Relaxed structures: KRuS3

In KRuS3, a fraction x of the Ru atoms was replaced by Fe. Every composition used one cell of 10 atoms with 2 of these sites, and the atoms and the lattice relaxed.

KRuS3 (R-3m), relaxed in r2SCAN-L (VASP):
{"group": "R-3m", "cell": {"a": 6.352, "c": 19.585}, "sites": [["K", "6c", 0, 0, 0.1133], ["Ru", "6c", 0, 0, 0.3342], ["S", "18h", 0.0019, 0.501, 0.926]]}

KRuS3 (R-3m), relaxed in B3PW91 (VASP):
{"group": "R-3m", "cell": {"a": 6.303, "c": 20.623}, "sites": [["K", "6c", 0, 0, 0.1145], ["Ru", "6c", 0, 0, 0.3342], ["S", "18h", 0.0024, 0.5012, 0.9306]]}

K2FeRuS6 (R3m), relaxed in PBEsol (GPAW):
{"group": "R3m", "cell": {"a": 6.16, "c": 19.588}, "sites": [["Fe", "3a", 0, 0, 0.3348], ["K", "3a", 0, 0, 0.1124], ["K", "3a", 0, 0, 0.8843], ["Ru", "3a", 0, 0, 0.6659], ["S", "9b", 0.0078, 0.5039, 0.072], ["S", "9b", 0.0126, 0.5063, 0.9289]]}

K2FeRuS6 (R3m), relaxed in r2SCAN-L (VASP):
{"group": "R3m", "cell": {"a": 6.221, "c": 19.71}, "sites": [["Fe", "3a", 0, 0, 0.6654], ["K", "3a", 0, 0, 0.1169], ["K", "3a", 0, 0, 0.8866], ["Ru", "3a", 0, 0, 0.3339], ["S", "9b", 0.1705, 0.3411, 0.261], ["S", "9b", 0.1725, 0.3449, 0.4048]]}

K2FeRuS6 (R3m), relaxed in B3PW91 (VASP):
{"group": "R3m", "cell": {"a": 6.161, "c": 20.749}, "sites": [["Fe", "3a", 0, 0, 0.6655], ["K", "3a", 0, 0, 0.1181], ["K", "3a", 0, 0, 0.8844], ["Ru", "3a", 0, 0, 0.334], ["S", "9b", 0.1705, 0.3409, 0.2655], ["S", "9b", 0.1729, 0.3458, 0.4005]]}

KFeS3 (R-3m), relaxed in r2SCAN-L (VASP):
{"group": "R-3m", "cell": {"a": 6.089, "c": 19.852}, "sites": [["Fe", "6c", 0, 0, 0.3344], ["K", "6c", 0, 0, 0.1178], ["S", "18h", 0.002, 0.501, 0.9305]]}
